Relaxed structures: Lu5Tl3

One point defect at a time was put into Lu5Tl3: Tl-on-Lu antisite (8-fold site); Tl vacancy. The perfect cell has 32 atoms. Its lattice was held, and the atoms relaxed.

Lu5Tl3 (P63/mcm), relaxed in r2SCAN:
{"group": "P6_3/mcm", "cell": {"a": 8.774, "c": 6.441}, "sites": [["Lu", "4d", "1/3", "2/3", 0], ["Lu", "6g", 0, 0.2358, 0.25], ["Tl", "6g", 0, 0.401, 0.75]]}

Lu5Tl3 (P63/mcm), relaxed in PBEsol:
{"group": "P6_3/mcm", "cell": {"a": 8.72, "c": 6.342}, "sites": [["Lu", "4d", "1/3", "2/3", 0], ["Lu", "6g", 0, 0.2341, 0.25], ["Tl", "6g", 0, 0.402, 0.75]]}

A neutral Tl-on-Lu antisite (8-fold site) in Lu5Tl3 (P63/mcm), 32-atom cell, relaxed in r2SCAN:
{"group": "P312", "cell": {"a": 8.774, "c": 12.882}, "sites": [["Lu", "1d", "1/3", "2/3", 0.5], ["Lu", "1e", "2/3", "1/3", 0], ["Lu", "1f", "2/3", "1/3", 0.5], ["Lu", "2h", "1/3", "2/3", 0.2469], ["Lu", "2i", "2/3", "1/3", 0.2509], ["Lu", "6l", 0.0025, 0.238, 0.1211], ["Lu", "6l", 0.0027, 0.2378, 0.6273], ["Tl", "1c", "1/3", "2/3", 0], ["Tl", "6l", 0.4004, 0.0001, 0.3729], ["Tl", "6l", 0.4009, 0.0071, 0.8739]]}

A neutral Tl-on-Lu antisite (8-fold site) in Lu5Tl3 (P63/mcm), 32-atom cell, relaxed in PBEsol:
{"group": "P312", "cell": {"a": 8.72, "c": 12.684}, "sites": [["Lu", "1d", "1/3", "2/3", 0.5], ["Lu", "1e", "2/3", "1/3", 0], ["Lu", "1f", "2/3", "1/3", 0.5], ["Lu", "2h", "1/3", "2/3", 0.2473], ["Lu", "2i", "2/3", "1/3", 0.2507], ["Lu", "6l", 0.0024, 0.2361, 0.1213], ["Lu", "6l", 0.0027, 0.2359, 0.6268], ["Tl", "1c", "1/3", "2/3", 0], ["Tl", "6l", 0.0001, 0.4014, 0.3729], ["Tl", "6l", 0.402, 0.0066, 0.8742]]}

A neutral Tl vacancy in Lu5Tl3 (P63/mcm), 32-atom cell, relaxed in r2SCAN:
{"group": "Amm2", "cell": {"a": 12.882, "b": 15.197, "c": 8.774}, "sites": [["Lu", "2a", 0, 0, 0.2402], ["Lu", "2b", 0.5, 0, 0.2245], ["Lu", "4c", 0.2446, 0, 0.763], ["Lu", "4d", 0, 0.1183, 0.883], ["Lu", "4e", 0.5, 0.1191, 0.8792], ["Lu", "8f", 0.1249, 0.1647, 0.4993], ["Lu", "8f", 0.2514, 0.1179, 0.1187], ["Lu", "8f", 0.3727, 0.1688, 0.5014], ["Tl", "2a", 0, 0, 0.6034], ["Tl", "4c", 0.2597, 0, 0.4014], ["Tl", "4d", 0, 0.2008, 0.2005], ["Tl", "4e", 0.5, 0.1991, 0.2002], ["Tl", "8f", 0.248, 0.2, 0.8003]]}

A neutral Tl vacancy in Lu5Tl3 (P63/mcm), 32-atom cell, relaxed in PBEsol:
{"group": "Amm2", "cell": {"a": 12.684, "b": 15.104, "c": 8.72}, "sites": [["Lu", "2a", 0, 0, 0.2243], ["Lu", "2b", 0.5, 0, 0.2386], ["Lu", "4c", 0.2542, 0, 0.7646], ["Lu", "4d", 0, 0.1182, 0.879], ["Lu", "4e", 0.5, 0.117, 0.884], ["Lu", "8f", 0.1262, 0.1663, 0.5025], ["Lu", "8f", 0.2491, 0.117, 0.1175], ["Lu", "8f", 0.3748, 0.1657, 0.4991], ["Tl", "2b", 0.5, 0, 0.6016], ["Tl", "4c", 0.2442, 0, 0.4013], ["Tl", "4d", 0, 0.1998, 0.2008], ["Tl", "4e", 0.5, 0.2013, 0.2006], ["Tl", "8f", 0.2506, 0.2008, 0.8001]]}
